Relaxed structures: Ti2O

In Ti2O, one Ti atom in 18 was replaced by Ce or Gd. All runs used one cell of 27 atoms, in which the atoms and the lattice relaxed.

Ti2O (P-3m1), relaxed in PBEsol:
{"group": "P-3m1", "cell": {"a": 2.954, "c": 4.722}, "sites": [["O", "1a", 0, 0, 0], ["Ti", "2d", "1/3", "2/3", 0.2625]]}

Gd substituting for Ti in Ti2O (P-3m1), 1 in 18, spin-polarized, relaxed in PBEsol:
{"group": "R3m", "cell": {"a": 8.981, "c": 14.3}, "sites": [["Gd", "3a", 0, 0, 0.9791], ["O", "9b", 0.0989, 0.5495, 0.5523], ["O", "9b", 0.1099, 0.2198, 0.5546], ["O", "9b", 0.1103, 0.5551, 0.8902], ["Ti", "3a", 0, 0, 0.3088], ["Ti", "3a", 0, 0, 0.642], ["Ti", "9b", 0.2207, 0.4414, 0.806], ["Ti", "9b", 0.2209, 0.4417, 0.1338], ["Ti", "9b", 0.2222, 0.4444, 0.4678], ["Ti", "18c", 0.0066, 0.3359, 0.3094]]}

Gd substituting for Ti in Ti2O (P-3m1), 1 in 18, spin-polarized, relaxed in r2SCAN:
{"group": "R3m", "cell": {"a": 8.974, "c": 14.603}, "sites": [["Gd", "3a", 0, 0, 0.9788], ["O", "9b", 0.0972, 0.5486, 0.5519], ["O", "9b", 0.1098, 0.5549, 0.8903], ["O", "9b", 0.11, 0.22, 0.555], ["Ti", "3a", 0, 0, 0.3113], ["Ti", "3a", 0, 0, 0.6447], ["Ti", "9b", 0.2208, 0.4417, 0.8029], ["Ti", "9b", 0.221, 0.442, 0.1315], ["Ti", "9b", 0.2221, 0.4442, 0.4656], ["Ti", "18c", 0.0068, 0.336, 0.3122]]}
